Relaxed structures: YCuSnS3

In YCuSnS3, every Y atom was replaced by Sc or La. Each began in the structure of YCuSnS3, and the atoms and the lattice relaxed within its symmetry.

YCuSnS3 (Ama2), relaxed in PBEsol:
{"group": "Ama2", "cell": {"a": 10.091, "b": 12.682, "c": 3.88}, "sites": [["Cu", "4b", 0.25, 0.029, 0.4721], ["S", "4b", 0.25, 0.4223, 0.4843], ["S", "8c", 0.0688, 0.1394, 0.4927], ["Sn", "4b", 0.25, 0.2443, 0.887], ["Y", "4a", 0, 0, 0.9924]]}

LaCuSnS3 (Ama2), held on the lattice of YCuSnS3, relaxed in PBEsol:
{"group": "Ama2", "cell": {"a": 10.091, "b": 12.682, "c": 3.88}, "sites": [["Cu", "4b", 0.25, 0.0285, 0.4701], ["La", "4a", 0, 0, 0.97], ["S", "4b", 0.25, 0.4182, 0.47], ["S", "8c", 0.0795, 0.1484, 0.4701], ["Sn", "4b", 0.25, 0.2455, 0.9709]]}
